Crystal record: Sn4SiGe5 (R3m)

The starting structure is that of Ge (Fd-3m), with 1/10 of the Ge replaced by Si and 2/5 of the Ge replaced by Sn in one ordered arrangement.

VASP relaxed the cell in r2SCAN, with PBE PAW potentials (Si, Ge_d, Sn_d), a 520 eV cutoff, Gaussian smearing of 0.1 eV. A copy was also relaxed with PBEsol (VASP) and the machine-learned potential PET-MAD-S 1.6.

Computing times, on virtual CPUs of a shared Intel Xeon server
Method | k-points | One run
r2SCAN (VASP) | 8×8×8 | 4.9 min on 8 CPUs
PBEsol (VASP) | 8×8×8 | 2.2 min on 6 CPUs
r2SCAN+D3(BJ) (VASP) | 8×8×8 | 10 min on 2 CPUs
PET-MAD-S 1.6 | n/a | under 1 s on 1 CPU
One run is the wall time to compute the 10-atom cell from scratch, at fixed geometry with those k-points, plus any analysis of its bands, orbitals and charges, which differs between methods.

The hardness isn't simulated, but is estimated as 0.151 times the shear modulus, by Teter's empirical rule. In tests on known covalent crystals, that was typically within 20% of the measured hardness, and at times 50% off. It leaves out the hardening of real samples by alloying, dopants and other defects. The density of states is a broadened average over interpolated bands, and can be 20% or more from the value at the Fermi level itself.

The crystal is trigonal (R3m). Its primitive cell in POSCAR format:
Sn4SiGe5
1.0
2.1232 3.6775 0
-2.1232 3.6775 0
0 -2.4517 17.514
Si Ge Sn
1 5 4
Direct
0.6529 0.6529 0.9586
0.9994 0.9994 0.9982
0.2522 0.2522 0.7565
0.7953 0.7953 0.386
0.448 0.448 0.3439
0.4011 0.4011 0.2033
0.6032 0.6032 0.8096
0.2021 0.2021 0.6064
0.8457 0.8457 0.537
0.0502 0.0502 0.1505

Property | r2SCAN | PBEsol | PET-MAD-S 1.6
Formation energy (eV/atom) | 0.111 | 0.096 | 0.101
Bulk modulus (GPa) | n/a | n/a | 52
Vickers hardness estimate (GPa) | n/a | n/a | 3.9
Density of states within 0.4 eV of E_F (states/eV per atom) | 0.10 | 0.14 | n/a

The tight-binding model GFN1-xTB disagrees on the Vickers hardness estimate, giving 2.9 GPa.

At 0 K, local-orbital rev-vdW-DF2 in the program CP2K finds no imaginary vibration at the zone centre. In r2SCAN it is unstable against its elements.